Relaxed structures: MgZr3

The outermost plane of Mg on both faces of a (111) film of MgZr3 was replaced by Sc, Ti or Sn. The film has 16 atoms in its cell. They relaxed, at the in-plane lattice that an earlier step gave it.

A (111) film of MgZr3, about 10 Å thick, relaxed in PBEsol (VASP):
16
Lattice="6.2489 0 0 -3.1244 5.4117 0 0 0 20.6552" pbc="T T F"
Mg 3.124 1.804 6.364
Zr 0 1.871 6.653
Zr -1.504 4.476 6.653
Zr 1.504 4.476 6.653
Zr 1.575 0.909 8.983
Zr 4.674 0.909 8.983
Zr 3.124 3.593 8.983
Mg 0 3.608 9.123
Mg 0 0 11.532
Zr 3.124 0.015 11.672
Zr 1.575 2.698 11.672
Zr 4.674 2.698 11.672
Zr 0 1.737 14.002
Zr -1.62 4.543 14.002
Zr 1.62 4.543 14.002
Mg 3.124 1.804 14.291

A (111) film of MgZr3, about 10 Å thick, with Sc for the outermost Mg, relaxed in PBEsol (VASP):
16
Lattice="6.2489 0 0 -3.1244 5.4117 0 0 0 20.9226" pbc="T T F"
Sc 3.124 1.804 6.343
Zr 0 1.893 6.8
Zr -1.485 4.465 6.8
Zr 1.485 4.465 6.8
Zr 1.601 0.925 9.077
Zr 4.648 0.925 9.077
Zr 3.124 3.563 9.077
Mg 0 3.608 9.304
Mg 0 0 11.619
Zr 3.124 0.045 11.846
Zr 1.601 2.683 11.846
Zr 4.648 2.683 11.846
Zr 0 1.715 14.123
Zr -1.639 4.554 14.123
Zr 1.639 4.554 14.123
Sc 3.124 1.804 14.579

A (111) film of MgZr3, about 10 Å thick, with Ti for the outermost Mg, spin-polarized, relaxed in PBEsol (VASP):
16
Lattice="6.2489 0 0 -3.1244 5.4117 0 0 0 20.9226" pbc="T T F"
Zr 0 1.879 6.744
Zr -1.497 4.472 6.744
Zr 1.497 4.472 6.744
Ti 3.124 1.804 6.797
Zr 1.578 0.911 9.087
Zr 4.671 0.911 9.087
Zr 3.124 3.59 9.087
Mg 0 3.608 9.264
Mg 0 0 11.659
Zr 3.124 0.018 11.835
Zr 1.578 2.697 11.835
Zr 4.671 2.697 11.835
Ti 3.124 1.804 14.125
Zr 0 1.729 14.179
Zr -1.627 4.547 14.179
Zr 1.627 4.547 14.179

A (111) film of MgZr3, about 10 Å thick, with Sn for the outermost Mg, relaxed in PBEsol (VASP):
16
Lattice="6.2489 0 0 -3.1244 5.4117 0 0 0 20.9226" pbc="T T F"
Sn 3.124 1.804 6.476
Zr 0 1.841 6.747
Zr -1.53 4.491 6.747
Zr 1.53 4.491 6.747
Zr 1.565 0.903 9.15
Zr 4.684 0.903 9.15
Mg 0 3.608 9.224
Zr 3.124 3.605 9.15
Mg 0 0 11.699
Zr 3.124 0.003 11.772
Zr 1.565 2.704 11.772
Zr 4.684 2.704 11.772
Zr 0 1.767 14.175
Zr -1.594 4.528 14.175
Zr 1.594 4.528 14.175
Sn 3.124 1.804 14.446
